Relaxed structures: Ga3AlP4

In Ga3AlP4, every P atom was replaced by N, As or Sb. Each began in the structure of Ga3AlP4, and the atoms and the lattice relaxed within its symmetry.

Ga3AlN4 (Pmm2), relaxed in PBEsol (VASP):
{"group": "Pmm2", "cell": {"a": 3.16, "b": 6.319, "c": 4.463}, "sites": [["Al", "1a", 0, 0, 0.0007], ["Ga", "1b", 0, 0.5, 0.9994], ["Ga", "2h", 0.5, 0.2474, 0.5], ["N", "1c", 0.5, 0, 0.2373], ["N", "1d", 0.5, 0.5, 0.2526], ["N", "2g", 0, 0.2442, 0.755]]}

Ga3AlAs4 (Pmm2), relaxed in PBEsol (VASP):
{"group": "Pmm2", "cell": {"a": 4.011, "b": 8.027, "c": 5.659}, "sites": [["Al", "1a", 0, 0, 0.0007], ["As", "1c", 0.5, 0, 0.2508], ["As", "1d", 0.5, 0.5, 0.2491], ["As", "2g", 0, 0.2502, 0.75], ["Ga", "1b", 0, 0.5, 0.9993], ["Ga", "2h", 0.5, 0.2507, 0.4999]]}

Ga3AlSb4 (Pmm2), relaxed in PBEsol (VASP):
{"group": "Pmm2", "cell": {"a": 4.341, "b": 8.682, "c": 6.108}, "sites": [["Al", "1a", 0, 0, 0.0006], ["Ga", "1b", 0, 0.5, 0.9995], ["Ga", "2h", 0.5, 0.2514, 0.5], ["Sb", "1c", 0.5, 0, 0.2532], ["Sb", "1d", 0.5, 0.5, 0.2485], ["Sb", "2g", 0, 0.2514, 0.7491]]}

Ga3AlAs4 (Pmm2), held on the lattice of Ga3AlP4, relaxed in PBEsol (VASP):
{"group": "Pmm2", "cell": {"a": 3.853, "b": 7.709, "c": 5.441}, "sites": [["Al", "1a", 0, 0, 0.0007], ["As", "1c", 0.5, 0, 0.2513], ["As", "1d", 0.5, 0.5, 0.2489], ["As", "2g", 0, 0.2503, 0.75], ["Ga", "1b", 0, 0.5, 0.9994], ["Ga", "2h", 0.5, 0.2509, 0.4999]]}
